Relaxed structures: TaSe2

In TaSe2, every Ta atom was replaced by V or Nb. Each began in the structure of TaSe2, and the atoms and the lattice relaxed within its symmetry.

TaSe2 (P63mc), relaxed in rev-vdW-DF2 (VASP):
{"group": "P6_3mc", "cell": {"a": 3.449, "c": 25.56}, "sites": [["Se", "2a", 0, 0, 0.0671], ["Se", "2a", 0, 0, 0.4355], ["Se", "2b", "1/3", "2/3", 0.684], ["Se", "2b", "1/3", "2/3", 0.8157], ["Ta", "2b", "1/3", "2/3", 0.0015], ["Ta", "2b", "1/3", "2/3", 0.2497]]}

TaSe2 (P63mc), relaxed in vdW-DF2 (VASP):
{"group": "P6_3mc", "cell": {"a": 3.586, "c": 27.028}, "sites": [["Se", "2a", 0, 0, 0.0638], ["Se", "2a", 0, 0, 0.438], ["Se", "2b", "1/3", "2/3", 0.6874], ["Se", "2b", "1/3", "2/3", 0.8131], ["Ta", "2b", "1/3", "2/3", 0.001], ["Ta", "2b", "1/3", "2/3", 0.2502]]}

VSe2 (P63mc), spin-polarized, relaxed in rev-vdW-DF2 (VASP):
{"group": "P6_3mc", "cell": {"a": 3.332, "c": 24.559}, "sites": [["Se", "2a", 0, 0, 0.0655], ["Se", "2a", 0, 0, 0.4366], ["Se", "2b", "1/3", "2/3", 0.6855], ["Se", "2b", "1/3", "2/3", 0.8145], ["V", "2b", "1/3", "2/3", 0.0014], ["V", "2b", "1/3", "2/3", 0.2499]]}

VSe2 (P63mc), spin-polarized, relaxed in vdW-DF2 (VASP):
{"group": "P6_3mc", "cell": {"a": 3.475, "c": 26.61}, "sites": [["Se", "2a", 0, 0, 0.0614], ["Se", "2a", 0, 0, 0.4399], ["Se", "2b", "1/3", "2/3", 0.6898], ["Se", "2b", "1/3", "2/3", 0.8112], ["V", "2b", "1/3", "2/3", 0.0007], ["V", "2b", "1/3", "2/3", 0.2505]]}

VSe2 (P63mc), spin-polarized, relaxed in r2SCAN+D3(BJ) (GPAW):
{"group": "P6_3mc", "cell": {"a": 3.335, "c": 25.281}, "sites": [["Se", "2a", 0, 0, 0.0632], ["Se", "2a", 0, 0, 0.4381], ["Se", "2b", "1/3", "2/3", 0.688], ["Se", "2b", "1/3", "2/3", 0.8131], ["V", "2b", "1/3", "2/3", 0.0008], ["V", "2b", "1/3", "2/3", 0.2505]]}

NbSe2 (P63mc), relaxed in rev-vdW-DF2 (VASP):
{"group": "P6_3mc", "cell": {"a": 3.456, "c": 25.06}, "sites": [["Nb", "2b", "1/3", "2/3", 0.0018], ["Nb", "2b", "1/3", "2/3", 0.2495], ["Se", "2a", 0, 0, 0.0684], ["Se", "2a", 0, 0, 0.4345], ["Se", "2b", "1/3", "2/3", 0.6826], ["Se", "2b", "1/3", "2/3", 0.8166]]}

NbSe2 (P63mc), relaxed in vdW-DF2 (VASP):
{"group": "P6_3mc", "cell": {"a": 3.597, "c": 26.834}, "sites": [["Nb", "2b", "1/3", "2/3", 0.0012], ["Nb", "2b", "1/3", "2/3", 0.25], ["Se", "2a", 0, 0, 0.0644], ["Se", "2a", 0, 0, 0.4377], ["Se", "2b", "1/3", "2/3", 0.6867], ["Se", "2b", "1/3", "2/3", 0.8134]]}

VSe2 (P63mc), held on the lattice of TaSe2, spin-polarized, relaxed in rev-vdW-DF2 (VASP):
{"group": "P6_3mc", "cell": {"a": 3.449, "c": 25.565}, "sites": [["Se", "2a", 0, 0, 0.0626], ["Se", "2a", 0, 0, 0.4401], ["Se", "2b", "1/3", "2/3", 0.6885], ["Se", "2b", "1/3", "2/3", 0.811], ["V", "2b", "1/3", "2/3", 0.0016], ["V", "2b", "1/3", "2/3", 0.2496]]}

VSe2 (P63mc), held on the lattice of TaSe2, spin-polarized, relaxed in vdW-DF2 (VASP):
{"group": "P6_3mc", "cell": {"a": 3.586, "c": 27.027}, "sites": [["Se", "2a", 0, 0, 0.0598], ["Se", "2a", 0, 0, 0.4417], ["Se", "2b", "1/3", "2/3", 0.6914], ["Se", "2b", "1/3", "2/3", 0.8095], ["V", "2b", "1/3", "2/3", 0.0008], ["V", "2b", "1/3", "2/3", 0.2504]]}

VSe2 (P63mc), held on the lattice of TaSe2, spin-polarized, relaxed in r2SCAN+D3(BJ) (GPAW):
{"group": "P6_3mc", "cell": {"a": 3.45, "c": 25.633}, "sites": [["Se", "2a", 0, 0, 0.0616], ["Se", "2a", 0, 0, 0.4401], ["Se", "2b", "1/3", "2/3", 0.6895], ["Se", "2b", "1/3", "2/3", 0.8111], ["V", "2b", "1/3", "2/3", 0.001], ["V", "2b", "1/3", "2/3", 0.2502]]}
